Relaxed structures: Mn6Te5S

A uniaxial stress strained Mn6Te5S along [11-20]. Positive strain is tensile. Indices refer to the conventional cell of the ordered crystal (R32). The atoms and the rest of the lattice relaxed, so that the only stress is the imposed one.

Mn6Te5S (R3), spin-polarized, relaxed in HSE06:
{"group": "R3", "cell": {"a": 7.067, "c": 19.79}, "sites": [["Mn", "9b", 0.0062, 0.6931, 0.5032], ["Mn", "9b", 0.0267, 0.6728, 0.3301], ["S", "3a", 0, 0, 0.5833], ["Te", "3a", 0, 0, 0.248], ["Te", "3a", 0, 0, 0.9187], ["Te", "9b", 0.0026, 0.3359, 0.75]]}

Mn6Te5S (started in R3), spin-polarized, relaxed in PBEsol:
{"group": "R32", "cell": {"a": 6.727, "c": 18.633}, "sites": [["Mn", "18f", 0.0063, 0.7013, 0.4224], ["S", "3b", 0, 0, 0.5], ["Te", "6c", 0, 0, 0.1651], ["Te", "9d", 0, 0.3283, 0]]}

Mn6Te5S (R3), spin-polarized, relaxed in r2SCAN:
{"group": "R3", "cell": {"a": 7.017, "c": 19.602}, "sites": [["Mn", "9b", 0.0058, 0.694, 0.5035], ["Mn", "9b", 0.0272, 0.6725, 0.3298], ["S", "3a", 0, 0, 0.5834], ["Te", "3a", 0, 0, 0.2482], ["Te", "3a", 0, 0, 0.9184], ["Te", "9b", 0, 0.331, 0.0833]]}

Mn6Te5S (R3), spin-polarized, relaxed in HISS:
{"group": "R3", "cell": {"a": 7.094, "c": 19.934}, "sites": [["Mn", "9b", 0.0059, 0.6926, 0.503], ["Mn", "9b", 0.0264, 0.6726, 0.3303], ["S", "3a", 0, 0, 0.5832], ["Te", "3a", 0, 0, 0.248], ["Te", "3a", 0, 0, 0.9188], ["Te", "9b", 0.0019, 0.3352, 0.75]]}

Mn6Te5S (R3), -0.8% uniaxial strain along [11-20], spin-polarized, relaxed in HSE06:
12
Lattice="0.0002 -4.094 -6.607 -3.5053 2.0467 -6.6067 3.5055 2.0466 -6.6068" pbc="T T T"
Mn 0.115 0.127 -16.452
Mn 0.048 0.161 -13.276
Te -1.146 -2.047 -11.562
Te 2.33 -0.017 -11.561
Te -1.176 2.062 -11.564
Mn -0.166 0.038 -9.848
Te 1.166 -2.047 -8.299
S -2.334 -0.001 -8.257
Te 1.166 2.046 -8.22
Mn -0.164 -0.039 -6.669
Mn -3.392 1.921 -6.671
Mn 0.049 -0.163 -3.24

Mn6Te5S (R3), -0.8% uniaxial strain along [11-20], spin-polarized, relaxed in r2SCAN:
12
Lattice="0.0002 -4.0641 -6.5447 -3.4802 2.0316 -6.5443 3.4804 2.0316 -6.5445" pbc="T T T"
Mn 0.115 0.132 -16.289
Mn 0.053 0.165 -13.158
Te -1.14 -2.032 -11.453
Te 2.314 -0.015 -11.451
Te -1.167 2.045 -11.455
Mn -0.17 0.036 -9.748
Te 1.158 -2.032 -8.215
S -2.317 -0.001 -8.18
Te 1.158 2.031 -8.147
Mn -0.169 -0.037 -6.613
Mn -3.366 1.9 -6.616
Mn 0.054 -0.166 -3.203

Mn6Te5S (R3), -0.8% uniaxial strain along [11-20], spin-polarized, relaxed in HISS:
12
Lattice="0.0001 -4.1116 -6.6568 -3.5147 2.0548 -6.6562 3.5148 2.0547 -6.6562" pbc="T T T"
Mn 0.111 0.123 -16.579
Mn 0.049 0.161 -13.374
Te -1.177 2.065 -11.65
Te -1.154 -2.057 -11.649
Te 2.337 -0.012 -11.646
Mn -0.162 0.036 -9.925
Te 1.17 -2.056 -8.36
S -2.339 -0.001 -8.322
Te 1.17 2.054 -8.279
Mn -0.164 -0.038 -6.716
Mn -3.403 1.928 -6.718
Mn 0.048 -0.16 -3.268

Mn6Te5S (R3), +0.8% uniaxial strain along [11-20], spin-polarized, relaxed in HSE06:
{"group": "C2", "cell": {"a": 12.203, "b": 7.124, "c": 7.739, "beta": 121.68}, "sites": [["Mn", "4c", 0.0762, 0.0999, 0.2595], ["Mn", "4c", 0.0832, 0.5597, 0.7402], ["Mn", "4c", 0.2337, 0.0906, 0.7407], ["S", "2b", 0, 0.2497, 0.5], ["Te", "2a", 0, 0.4188, 0], ["Te", "4c", 0.1647, 0.7503, 0.4941], ["Te", "4c", 0.1654, 0.9153, 0.0002]]}

Mn6Te5S (R3), +1.6% uniaxial strain along [11-20], spin-polarized, relaxed in HSE06:
12
Lattice="0.0001 -4.0548 -6.573 -3.5901 2.0307 -6.575 3.5903 2.0307 -6.5752" pbc="T T T"
Mn 0.122 0.133 -16.374
Mn 0.052 0.16 -13.207
Te -1.185 -2.023 -11.506
Te 2.384 -0.014 -11.509
Te -1.207 2.049 -11.505
Mn -0.172 0.041 -9.797
Te 1.2 -2.026 -8.26
S -2.399 0.003 -8.212
Te 1.2 2.032 -8.182
Mn -0.165 -0.035 -6.637
Mn -3.473 1.91 -6.635
Mn 0.055 -0.161 -3.228

Mn6Te5S (R3), +1.6% uniaxial strain along [11-20], spin-polarized, relaxed in PBEsol:
12
Lattice="0 -3.8714 -6.1873 -3.4171 1.9355 -6.1871 3.417 1.9354 -6.1871" pbc="T T T"
Mn 0.139 0.16 -15.367
Mn 0.073 0.196 -12.476
Te -1.112 -1.936 -10.828
Te 2.259 -0.03 -10.832
Te -1.158 1.965 -10.824
Mn -0.215 0.036 -9.17
Te 1.146 -1.935 -7.763
S -2.278 0 -7.733
Te 1.146 1.935 -7.706
Mn -0.214 -0.036 -6.298
Mn -3.278 1.775 -6.288
Mn 0.074 -0.197 -2.992

Mn6Te5S (R3), +1.6% uniaxial strain along [11-20], spin-polarized, relaxed in r2SCAN:
12
Lattice="0 -4.0284 -6.5076 -3.5644 2.0172 -6.5094 3.5646 2.0173 -6.5095" pbc="T T T"
Mn 0.121 0.137 -16.204
Mn 0.057 0.163 -13.082
Te -1.178 -2.011 -11.391
Te 2.369 -0.012 -11.394
Te -1.196 2.034 -11.389
Mn -0.177 0.038 -9.691
Te 1.192 -2.013 -8.171
S -2.381 0.003 -8.133
Te 1.192 2.018 -8.104
Mn -0.174 -0.033 -6.58
Mn -3.446 1.889 -6.576
Mn 0.059 -0.161 -3.189

Mn6Te5S (R3), +1.6% uniaxial strain along [11-20], spin-polarized, relaxed in HISS:
12
Lattice="0.0001 -4.0709 -6.624 -3.5997 2.0387 -6.626 3.5999 2.0387 -6.6261" pbc="T T T"
Mn 0.119 0.13 -16.505
Mn 0.053 0.161 -13.308
Te -1.193 -2.032 -11.594
Te 2.395 -0.009 -11.598
Te -1.205 2.052 -11.592
Mn -0.167 0.039 -9.878
Te 1.2 -2.034 -8.324
S -2.409 0.003 -8.279
Te 1.201 2.04 -8.243
Mn -0.164 -0.034 -6.684
Mn -3.483 1.917 -6.684
Mn 0.055 -0.159 -3.255

Mn6Te5S (R3), +1.6% uniaxial strain along [11-20], other dimensions held, spin-polarized, relaxed in HSE06:
12
Lattice="0 -4.0803 -6.5951 -3.5902 2.0402 -6.5951 3.5902 2.0402 -6.5951" pbc="T T T"
Mn 0.119 0.126 -16.426
Mn 0.053 0.161 -13.25
Te -1.185 -2.04 -11.541
Te 2.385 -0.015 -11.543
Te -1.205 2.055 -11.54
Mn -0.169 0.038 -9.83
Te 1.199 -2.041 -8.284
S -2.398 0 -8.244
Te 1.199 2.041 -8.203
Mn -0.17 -0.038 -6.659
Mn -3.471 1.914 -6.657
Mn 0.053 -0.161 -3.238

Mn6Te5S (R3), +1.6% uniaxial strain along [11-20], other dimensions held, spin-polarized, relaxed in PBEsol:
{"group": "C2", "cell": {"a": 11.651, "b": 6.834, "c": 7.325, "beta": 122.02}, "sites": [["Mn", "4c", 0.0751, 0.1036, 0.2663], ["Mn", "4c", 0.0806, 0.5522, 0.7323], ["Mn", "4c", 0.2277, 0.0939, 0.7337], ["S", "2b", 0, 0.25, 0.5], ["Te", "2a", 0, 0.4206, 0], ["Te", "4c", 0.1644, 0.9141, 0.0005], ["Te", "4c", 0.165, 0.7509, 0.4952]]}

Mn6Te5S (R3), +1.6% uniaxial strain along [11-20], other dimensions held, spin-polarized, relaxed in r2SCAN:
12
Lattice="0 -4.0511 -6.5339 -3.5645 2.0256 -6.5339 3.5645 2.0256 -6.5339" pbc="T T T"
Mn 0.12 0.131 -16.267
Mn 0.057 0.163 -13.133
Te -1.178 -2.026 -11.434
Te 2.37 -0.013 -11.436
Te -1.195 2.039 -11.432
Mn -0.175 0.036 -9.73
Te 1.19 -2.026 -8.203
S -2.38 0 -8.168
Te 1.19 2.026 -8.132
Mn -0.177 -0.036 -6.606
Mn -3.445 1.895 -6.602
Mn 0.057 -0.162 -3.202

Mn6Te5S (R3), +1.6% uniaxial strain along [11-20], other dimensions held, spin-polarized, relaxed in HISS:
{"group": "C2", "cell": {"a": 12.274, "b": 7.2, "c": 7.807, "beta": 121.6}, "sites": [["Mn", "4c", 0.0761, 0.0997, 0.2588], ["Mn", "4c", 0.0832, 0.5601, 0.7409], ["Mn", "4c", 0.234, 0.0908, 0.7412], ["S", "2b", 0, 0.249, 0.5], ["Te", "2a", 0, 0.4176, 0], ["Te", "4c", 0.1646, 0.75, 0.4936], ["Te", "4c", 0.1659, 0.916, 0.0004]]}
